Relaxed structures: W2STe3

One point defect at a time was put into W2STe3: W vacancy (next to 6 Te); S-on-W antisite (next to 6 Te); W vacancy (next to 3 S and 3 Te). The perfect cell has 24 atoms. Its lattice was held, and the atoms relaxed.

A neutral W vacancy (next to 6 Te) in W2STe3 (Pmn21), 24-atom cell, relaxed in r2SCAN+rVV10:
23
Lattice="3.4359 0 5.9225 -3.4359 0 5.9225 0 -14.1881 0" pbc="T T T"
Te 0 -12.522 0.986
W 0 -7.068 0.954
Te 0 -1.759 1.105
W -1.722 -7.077 3.919
W 1.722 -7.077 3.919
Te -1.667 -12.481 3.952
Te 1.667 -12.481 3.952
Te -1.729 -1.706 3.992
Te 1.729 -1.706 3.992
S 0 -8.497 4.913
Te 0 -5.19 4.878
W 0 -0.037 5.292
Te 0 -12.075 6.918
W 0 -7.075 6.876
Te 0 -2.176 6.973
W -1.436 -0.019 7.764
W 1.436 -0.019 7.764
Te -1.728 -8.961 7.865
Te 1.728 -8.961 7.865
S -1.716 -5.656 7.874
S 1.716 -5.656 7.874
S 0 -8.497 10.84
Te 0 -5.177 10.818

A neutral W vacancy (next to 6 Te) in W2STe3 (Pmn21), 24-atom cell, relaxed in rVV10:
23
Lattice="3.4901 0 6.0142 -3.4901 0 6.0142 0 -14.207 0" pbc="T T T"
Te 0 -12.512 0.989
W 0 -7.076 0.971
Te 0 -1.792 1.13
Te -1.697 -12.466 4.01
Te 1.697 -12.466 4.01
W -1.75 -7.09 3.982
W 1.75 -7.09 3.982
Te -1.763 -1.731 4.056
Te 1.763 -1.731 4.056
Te 0 -5.169 4.95
S 0 -8.525 4.991
W 0 -0.038 5.368
Te 0 -12.054 7.015
W 0 -7.085 6.984
Te 0 -2.216 7.084
W -1.459 -0.017 7.881
W 1.459 -0.017 7.881
Te -1.757 -9.005 7.989
Te 1.757 -9.005 7.989
S -1.742 -5.649 7.998
S 1.742 -5.649 7.998
S 0 -8.526 11.012
Te 0 -5.153 10.987

A neutral S-on-W antisite (next to 6 Te) in W2STe3 (Pmn21), 24-atom cell, relaxed in r2SCAN+rVV10:
24
Lattice="3.4359 0 5.9225 -3.4359 0 5.9225 0 -14.1881 0" pbc="T T T"
Te 0 -12.418 0.964
W 0 -7.138 0.985
Te 0 -1.74 1.036
W -1.718 -7.151 3.937
W 1.718 -7.151 3.937
Te -1.49 -2.212 3.926
Te 1.49 -2.212 3.926
Te -1.46 -11.865 4.035
Te 1.46 -11.865 4.035
W 0 -14.146 4.638
S 0 -8.552 4.949
Te 0 -5.282 4.956
W 0 -7.136 6.922
Te 0 -12.54 6.991
Te 0 -1.541 6.973
Te -1.717 -9.033 7.859
Te 1.717 -9.033 7.859
S -1.723 -5.716 7.908
S 1.723 -5.716 7.908
W -1.887 -14.116 8.369
W 1.887 -14.116 8.369
S 0 -14.126 9.948
S 0 -8.563 10.859
Te 0 -5.265 10.851

A neutral S-on-W antisite (next to 6 Te) in W2STe3 (Pmn21), 24-atom cell, relaxed in rVV10:
24
Lattice="3.4901 0 6.0142 -3.4901 0 6.0142 0 -14.207 0" pbc="T T T"
Te 0 -12.417 0.961
W 0 -7.143 1.005
Te 0 -1.772 1.034
W -1.745 -7.16 4.001
W 1.745 -7.16 4.001
Te -1.525 -2.254 3.977
Te 1.525 -2.254 3.977
Te -1.489 -11.846 4.106
Te 1.489 -11.846 4.106
W 0 -14.17 4.708
S 0 -8.572 5.032
Te 0 -5.262 5.044
W 0 -7.142 7.038
Te 0 -12.533 7.102
Te 0 -1.574 7.078
Te -1.744 -9.073 7.979
Te 1.744 -9.073 7.979
S -1.75 -5.706 8.037
S 1.75 -5.706 8.037
W -1.922 -14.133 8.499
W 1.922 -14.133 8.499
S 0 -14.146 10.087
S 0 -8.586 11.031
Te 0 -5.241 11.024

A neutral W vacancy (next to 3 S and 3 Te) in W2STe3 (Pmn21), 24-atom cell, relaxed in r2SCAN+rVV10:
23
Lattice="3.4359 0 5.9225 -3.4359 0 5.9225 0 -14.1881 0" pbc="T T T"
Te -0.009 -12.343 0.964
W 0.096 -7.076 1.018
Te 0 -1.827 0.986
Te -1.718 -12.321 3.946
Te 1.718 -12.318 3.944
Te -1.718 -1.822 3.924
Te 1.718 -1.836 3.928
W -1.718 -7.162 3.993
W 0.004 -14.182 4.915
S -0.014 -8.4 4.895
Te -0.228 -5.111 5.09
Te 0.009 -12.343 6.887
W -0.096 -7.076 6.941
Te 0 -1.827 6.909
Te -1.718 -9.209 7.499
W -1.718 -14.164 7.888
W 1.718 -14.17 7.889
Te 1.718 -8.962 7.85
S 1.718 -5.737 7.899
S -1.718 -5.957 8.163
W -0.004 -14.182 10.838
S 0.014 -8.4 10.817
Te 0.228 -5.111 11.012

A neutral W vacancy (next to 3 S and 3 Te) in W2STe3 (Pmn21), 24-atom cell, relaxed in rVV10:
23
Lattice="3.4901 0 6.0142 -3.4901 0 6.0142 0 -14.207 0" pbc="T T T"
Te -0.009 -12.334 0.97
W 0.091 -7.076 1.041
Te 0 -1.863 0.997
Te -1.745 -12.309 4.001
Te 1.745 -12.303 4
Te -1.745 -1.857 3.974
Te 1.745 -1.876 3.981
W -1.745 -7.181 4.062
S -0.014 -8.426 4.985
W 0.006 0.001 4.982
Te -0.199 -5.101 5.157
Te 0.009 -12.334 6.984
Te 0 -1.863 7.011
W -0.091 -7.076 7.055
Te -1.745 -9.231 7.667
W -1.745 -14.185 8.005
W 1.745 -14.19 8.004
Te 1.745 -9.002 7.975
S 1.745 -5.723 8.035
S -1.745 -5.924 8.281
S 0.014 -8.426 10.999
W -0.006 0.001 10.997
Te 0.199 -5.101 11.171
